Relaxed structures: In7PAs6

One point defect at a time was put into In7PAs6: P-on-In antisite (site 2 of 3); Cu interstitial. The perfect cell has 28 atoms. Its lattice was held, and the atoms relaxed.

A neutral P-on-In antisite (site 2 of 3) in In7PAs6 (R3), 28-atom cell, relaxed in r2SCAN:
28
Lattice="-6.2037 -4.6428 -5.686 -6.2037 -4.6428 5.686 -2.482 9.285 0" pbc="T T T"
P -8.677 4.632 -5.677
In -7.43 -3.025 -4.114
As -6.212 -0.677 -4.056
As -9.899 1.343 -3.247
In -7.43 0.961 -2.375
As -6.14 3.282 -2.415
In -8.686 -6.286 -1.625
As -7.445 -3.955 -1.626
P -3.73 2.986 -1.628
In -12.409 -4.308 -0.81
As -11.162 -1.975 -0.833
As -3.707 -1.986 -0.804
In -7.43 4.962 -0.807
In -8.672 -2.263 0.022
P -7.445 -0.002 0.01
In -3.683 7.002 -0.003
As -3.725 2.005 0.701
In -12.446 -0.337 0.804
In -5.015 -0.325 0.777
As -11.172 1.984 0.814
In -8.675 1.6 1.604
As -7.476 3.962 1.642
In -9.925 -5.621 2.445
In -4.959 3.664 2.391
As -8.722 -3.249 2.508
As -4.972 -1.324 3.236
In -6.214 -3.66 3.32
As -8.716 0.601 4.064

A neutral P-on-In antisite (site 2 of 3) in In7PAs6 (R3), 28-atom cell, relaxed in PBEsol:
28
Lattice="-6.1817 -4.626 -5.6661 -6.1817 -4.626 5.6661 -2.4736 9.2519 0" pbc="T T T"
P -8.644 4.607 -5.657
In -7.401 -3.018 -4.105
As -6.19 -0.675 -4.042
As -9.855 1.343 -3.232
In -7.395 0.958 -2.362
As -6.098 3.273 -2.402
In -8.655 -6.262 -1.619
As -7.416 -3.938 -1.621
P -3.719 2.974 -1.623
In -12.371 -4.301 -0.81
As -11.128 -1.972 -0.836
As -3.693 -1.978 -0.8
In -7.402 4.943 -0.798
In -8.644 -2.251 0.02
P -7.42 -0.001 0.01
In -3.671 6.971 -0.002
As -3.709 2.009 0.684
In -12.4 -0.333 0.799
In -4.999 -0.317 0.767
As -11.136 1.984 0.813
In -8.651 1.583 1.597
As -7.458 3.942 1.642
In -9.891 -5.593 2.441
In -4.942 3.658 2.38
As -8.695 -3.22 2.509
As -4.951 -1.315 3.217
In -6.191 -3.643 3.314
As -8.702 0.571 4.049

A neutral Cu interstitial in In7PAs6 (R3), 28-atom cell, relaxed in r2SCAN:
29
Lattice="-6.2037 -4.6428 -5.686 -6.2037 -4.6428 5.686 -2.482 9.285 0" pbc="T T T"
P -6.166 -4.614 -5.562
In -7.419 -2.931 -4.03
As -6.153 -0.63 -3.971
Cu -8.628 3.798 -3.316
As -9.843 1.421 -3.157
As -6.212 3.347 -2.361
In -7.383 0.964 -2.274
As -7.385 -3.94 -1.557
In -8.681 -6.255 -1.511
In -3.677 3.034 -1.55
In -12.361 -4.257 -0.716
As -11.103 -1.94 -0.734
As -3.69 -1.92 -0.712
In -7.382 5.031 -0.675
In -3.676 7.031 0.039
In -8.613 -2.224 0.103
P -7.395 0.034 0.105
In -12.374 -0.28 0.848
In -4.983 -0.291 0.908
As -11.112 2.022 0.914
As -3.707 2.019 0.885
In -8.61 1.654 1.672
As -7.406 3.999 1.739
In -9.878 -5.6 2.525
As -8.637 -3.277 2.524
In -4.909 3.704 2.513
As -4.947 -1.294 3.346
In -6.17 -3.634 3.384
As -8.63 0.715 4.134

A neutral Cu interstitial in In7PAs6 (R3), 28-atom cell, relaxed in PBEsol:
29
Lattice="-6.1817 -4.626 -5.6661 -6.1817 -4.626 5.6661 -2.4736 9.2519 0" pbc="T T T"
P -6.144 -4.597 -5.541
In -7.392 -2.923 -4.018
As -6.13 -0.628 -3.958
Cu -8.601 3.781 -3.298
As -9.804 1.419 -3.146
As -6.194 3.334 -2.354
In -7.356 0.959 -2.266
As -7.359 -3.924 -1.553
In -8.646 -6.231 -1.506
In -3.665 3.026 -1.546
In -12.316 -4.242 -0.714
As -11.064 -1.931 -0.733
As -3.676 -1.911 -0.709
In -7.358 5.013 -0.676
In -3.661 7.011 0.041
In -8.582 -2.211 0.102
P -7.368 0.034 0.105
In -12.335 -0.278 0.846
In -4.969 -0.293 0.905
As -11.071 2.015 0.911
As -3.696 2.011 0.88
In -8.578 1.644 1.665
As -7.383 3.985 1.733
In -9.842 -5.582 2.516
As -8.606 -3.265 2.514
In -4.892 3.693 2.502
As -4.929 -1.291 3.335
In -6.149 -3.623 3.377
As -8.599 0.714 4.12
